Relaxed structures: W3MoC4

In W3MoC4, every Mo atom was replaced by Ti, V or Nb. Each began in the structure of W3MoC4, and the atoms and the lattice relaxed within its symmetry.

W3MoC4 (Amm2), relaxed in r2SCAN (our DFT code):
{"group": "Amm2", "cell": {"a": 2.912, "b": 5.663, "c": 10.088}, "sites": [["C", "4d", 0, 0.2494, 0.1662], ["C", "4e", 0.5, 0.2498, 0.4171], ["Mo", "2b", 0.5, 0, 0.7495], ["W", "2a", 0, 0, 0.5006], ["W", "2a", 0, 0, 0.9997], ["W", "2b", 0.5, 0, 0.2502]]}

W3MoC4 (Amm2), relaxed in PBEsol (our DFT code):
{"group": "Amm2", "cell": {"a": 2.897, "b": 5.644, "c": 10.036}, "sites": [["C", "4d", 0, 0.2497, 0.1664], ["C", "4e", 0.5, 0.2499, 0.4169], ["Mo", "2b", 0.5, 0, 0.7496], ["W", "2a", 0, 0, 0.5006], ["W", "2a", 0, 0, 0.9996], ["W", "2b", 0.5, 0, 0.2502]]}

W3MoC4 (Amm2), relaxed in BEEF-vdW (VASP):
{"group": "Amm2", "cell": {"a": 2.922, "b": 5.693, "c": 10.124}, "sites": [["C", "4d", 0, 0.2495, 0.1663], ["C", "4e", 0.5, 0.2499, 0.417], ["Mo", "2b", 0.5, 0, 0.7495], ["W", "2a", 0, 0, 0.5007], ["W", "2a", 0, 0, 0.9996], ["W", "2b", 0.5, 0, 0.2502]]}

W3MoC4 (Amm2), relaxed in LDA (VASP):
{"group": "Amm2", "cell": {"a": 2.889, "b": 5.627, "c": 10.008}, "sites": [["C", "4d", 0, 0.2499, 0.1665], ["C", "4e", 0.5, 0.25, 0.9169], ["Mo", "2b", 0.5, 0, 0.7496], ["W", "2a", 0, 0, 0.5006], ["W", "2a", 0, 0, 0.9996], ["W", "2b", 0.5, 0, 0.2501]]}

W3MoC4 (Amm2), relaxed in r2SCAN+SOC (our DFT code):
{"group": "Amm2", "cell": {"a": 2.912, "b": 5.662, "c": 10.083}, "sites": [["C", "4d", 0, 0.2494, 0.1662], ["C", "4e", 0.5, 0.2498, 0.4171], ["Mo", "2b", 0.5, 0, 0.7495], ["W", "2a", 0, 0, 0.5006], ["W", "2a", 0, 0, 0.9997], ["W", "2b", 0.5, 0, 0.2502]]}

W3MoC4 (Amm2), relaxed in HSE06 (our DFT code):
{"group": "Amm2", "cell": {"a": 2.896, "b": 5.64, "c": 10.036}, "sites": [["C", "4d", 0, 0.2499, 0.6664], ["C", "4e", 0.5, 0.2499, 0.9169], ["Mo", "2b", 0.5, 0, 0.7495], ["W", "2a", 0, 0, 0.5007], ["W", "2a", 0, 0, 0.9996], ["W", "2b", 0.5, 0, 0.2502]]}

W3MoC4 (Amm2), relaxed in HSE12s+SOC (our DFT code):
{"group": "Amm2", "cell": {"a": 2.89, "b": 5.627, "c": 10.012}, "sites": [["C", "4d", 0, 0.2497, 0.6665], ["C", "4e", 0.5, 0.2498, 0.9169], ["Mo", "2b", 0.5, 0, 0.7495], ["W", "2a", 0, 0, 0.5006], ["W", "2a", 0, 0, 0.9996], ["W", "2b", 0.5, 0, 0.2502]]}

W3TiC4 (Amm2), relaxed in r2SCAN (our DFT code):
{"group": "Amm2", "cell": {"a": 2.925, "b": 5.628, "c": 10.175}, "sites": [["C", "4d", 0, 0.243, 0.1652], ["C", "4e", 0.5, 0.2492, 0.4186], ["Ti", "2b", 0.5, 0, 0.7456], ["W", "2a", 0, 0, 0.0027], ["W", "2a", 0, 0, 0.5009], ["W", "2b", 0.5, 0, 0.2499]]}

W3TiC4 (Amm2), relaxed in PBEsol (our DFT code):
{"group": "Amm2", "cell": {"a": 2.907, "b": 5.614, "c": 10.104}, "sites": [["C", "4d", 0, 0.2433, 0.1652], ["C", "4e", 0.5, 0.2485, 0.4183], ["Ti", "2b", 0.5, 0, 0.7471], ["W", "2a", 0, 0, 0.0013], ["W", "2a", 0, 0, 0.5016], ["W", "2b", 0.5, 0, 0.2497]]}

W3TiC4 (Amm2), relaxed in r2SCAN+SOC (our DFT code):
{"group": "Amm2", "cell": {"a": 2.924, "b": 5.623, "c": 10.175}, "sites": [["C", "4d", 0, 0.2432, 0.1653], ["C", "4e", 0.5, 0.2494, 0.4185], ["Ti", "2b", 0.5, 0, 0.7456], ["W", "2a", 0, 0, 0.0028], ["W", "2a", 0, 0, 0.5008], ["W", "2b", 0.5, 0, 0.2499]]}

W3TiC4 (Amm2), relaxed in HSE06 (our DFT code):
{"group": "Amm2", "cell": {"a": 2.913, "b": 5.606, "c": 10.132}, "sites": [["C", "4d", 0, 0.2434, 0.1657], ["C", "4e", 0.5, 0.2492, 0.9185], ["Ti", "2b", 0.5, 0, 0.7435], ["W", "2a", 0, 0, 0.0037], ["W", "2a", 0, 0, 0.5004], ["W", "2b", 0.5, 0, 0.2504]]}

W3VC4 (Amm2), relaxed in PBEsol (our DFT code):
{"group": "Amm2", "cell": {"a": 2.881, "b": 5.578, "c": 9.952}, "sites": [["C", "4d", 0, 0.2481, 0.6681], ["C", "4e", 0.5, 0.2494, 0.9153], ["V", "2b", 0.5, 0, 0.7494], ["W", "2a", 0, 0, 0.5023], ["W", "2a", 0, 0, 0.9986], ["W", "2b", 0.5, 0, 0.2495]]}

W3VC4 (Amm2), relaxed in r2SCAN+SOC (our DFT code):
{"group": "Amm2", "cell": {"a": 2.896, "b": 5.59, "c": 10.008}, "sites": [["C", "4d", 0, 0.2485, 0.6678], ["C", "4e", 0.5, 0.2494, 0.9156], ["V", "2b", 0.5, 0, 0.7493], ["W", "2a", 0, 0, 0.5022], ["W", "2a", 0, 0, 0.9988], ["W", "2b", 0.5, 0, 0.2496]]}

W3VC4 (Amm2), relaxed in HSE06 (our DFT code):
{"group": "Amm2", "cell": {"a": 2.881, "b": 5.571, "c": 9.956}, "sites": [["C", "4d", 0, 0.248, 0.6682], ["C", "4e", 0.5, 0.2491, 0.9152], ["V", "2b", 0.5, 0, 0.7493], ["W", "2a", 0, 0, 0.5023], ["W", "2a", 0, 0, 0.9987], ["W", "2b", 0.5, 0, 0.2496]]}

W3NbC4 (Amm2), relaxed in PBEsol (our DFT code):
{"group": "Amm2", "cell": {"a": 2.922, "b": 5.675, "c": 10.154}, "sites": [["C", "4d", 0, 0.2423, 0.1644], ["C", "4e", 0.5, 0.2462, 0.4188], ["Nb", "2b", 0.5, 0, 0.7502], ["W", "2a", 0, 0, 0.0009], ["W", "2a", 0, 0, 0.5001], ["W", "2b", 0.5, 0, 0.2491]]}

W3NbC4 (Amm2), relaxed in BEEF-vdW (VASP):
{"group": "Amm2", "cell": {"a": 2.948, "b": 5.723, "c": 10.241}, "sites": [["C", "4d", 0, 0.2424, 0.1645], ["C", "4e", 0.5, 0.2462, 0.4187], ["Nb", "2b", 0.5, 0, 0.7502], ["W", "2a", 0, 0, 0.0011], ["W", "2a", 0, 0, 0.5], ["W", "2b", 0.5, 0, 0.249]]}

W3NbC4 (Amm2), relaxed in LDA (VASP):
{"group": "Amm2", "cell": {"a": 2.913, "b": 5.657, "c": 10.121}, "sites": [["C", "4d", 0, 0.2426, 0.1645], ["C", "4e", 0.5, 0.2463, 0.4187], ["Nb", "2b", 0.5, 0, 0.7503], ["W", "2a", 0, 0, 0.0008], ["W", "2a", 0, 0, 0.5002], ["W", "2b", 0.5, 0, 0.2491]]}

W3NbC4 (Amm2), relaxed in r2SCAN+SOC (our DFT code):
{"group": "Amm2", "cell": {"a": 2.939, "b": 5.69, "c": 10.21}, "sites": [["C", "4d", 0, 0.2418, 0.1643], ["C", "4e", 0.5, 0.2459, 0.4189], ["Nb", "2b", 0.5, 0, 0.7503], ["W", "2a", 0, 0, 0.0012], ["W", "2a", 0, 0, 0.4998], ["W", "2b", 0.5, 0, 0.2489]]}

W3NbC4 (Amm2), relaxed in HSE06 (our DFT code):
{"group": "Amm2", "cell": {"a": 2.924, "b": 5.673, "c": 10.163}, "sites": [["C", "4d", 0, 0.2419, 0.1643], ["C", "4e", 0.5, 0.2461, 0.4188], ["Nb", "2b", 0.5, 0, 0.7503], ["W", "2a", 0, 0, 0.0011], ["W", "2a", 0, 0, 0.5], ["W", "2b", 0.5, 0, 0.2491]]}

W3NbC4 (Amm2), relaxed in HSE12s+SOC (our DFT code):
{"group": "Amm2", "cell": {"a": 2.919, "b": 5.654, "c": 10.148}, "sites": [["C", "4d", 0, 0.2422, 0.1644], ["C", "4e", 0.5, 0.2462, 0.4187], ["Nb", "2b", 0.5, 0, 0.7503], ["W", "2a", 0, 0, 0.0014], ["W", "2a", 0, 0, 0.4999], ["W", "2b", 0.5, 0, 0.249]]}
